Orthorhombic PdPt5CoAl2 from first principles

PdPt5CoAl2 was derived from Pd6NiAl2 (Fmmm) by replacing Ni by Co, then replacing 83.3% of the Pd by Pt in an ordered pattern.

r2SCAN: meta-GGA DFT (VASP), gave the structure
PBEsol: plane-wave DFT (VASP), relaxed for itself
PET-OMat-S: machine-learned potential, relaxed for itself
SOGGA: plane-wave DFT (VASP), at the r2SCAN geometry

Computing times, on virtual CPUs of a shared Intel Xeon server
Method | k-points | One run
r2SCAN (VASP) | 8×8×8 | not given
r2SCAN (GPAW) | 8×8×8 | 24 min on 8 CPUs
PBEsol (VASP) | 8×8×8 | not given
SOGGA (VASP) | 8×8×8 | not given
PET-OMat-S | n/a | under 1 s on 1 CPU
PBEsol+DMFT (w2dynamics) | 10×10×10 | not given
One run is the wall time to compute the 9-atom cell from scratch, at fixed geometry with those k-points, plus any analysis of its bands, orbitals and charges, which differs between methods. DMFT's k-points and times are for primitive cells, which can have fewer atoms, and one run covers its bands and all the iterations of its loop.

r2SCAN tends to overstate a metal's moments. SOGGA is a GGA for solids, which keeps the gradient expansion to second order. The density of states is a broadened average over interpolated bands, and can be 20% or more from the value at the Fermi level itself. The spins were started parallel, and another order may lie lower.

The crystal is orthorhombic (Fmm2). Its primitive cell in extended XYZ format, in Å:
9
Lattice="1.4136 -3.6888 0 -5.8661 -0.1327 0 -0.7068 1.8444 -5.9263" pbc="T T T"
Al 0.705 -1.845 -1.895
Al -0.002 -0.001 -4.031
Co 0 0 0
Pt -0.906 -2.462 0
Pt -3.592 -1.377 -3.945
Pt -1.58 -0.605 -1.992
Pt -0.873 -2.45 -3.934
Pt -4.299 0.468 -1.981
Pd -3.518 -1.348 0

Property | r2SCAN | PBEsol | PET-OMat-S | SOGGA
Formation energy (eV/atom) | −0.637 | −0.561 | −0.568 | n/a
Spin moment per atom (μB) | 0.28 | 0.22 | n/a | 0.23
Volume per atom (Å³) | 14.37 | 14.04 | 14.58 | n/a
Bulk modulus (GPa) | n/a | n/a | 192 | n/a
Density of states within 0.4 eV of E_F (states/eV per atom) | 0.43 | 0.75 | n/a | 0.78

It has no band gap in r2SCAN. Dynamical mean-field theory (PBEsol+DMFT in w2dynamics; U = 7.3 eV and J = 0.88 eV on Co d; U = 5.1 eV and J = 0.7 eV on Pd d) describes the paramagnet at 600 K. Such results depend on U and J. The paramagnet is a bad metal, in which d electrons of Co scatter too strongly to form quasiparticles, so it has no mass enhancement. It has unscreened d moments of up to 1.7 μB.

At 0 K, PET-OMat-S finds no imaginary vibration in a supercell of 72 atoms. Its r2SCAN energy of mixing from Pd6CoAl2 and Pt6CoAl2 in the Fmmm structure is −5 meV/atom.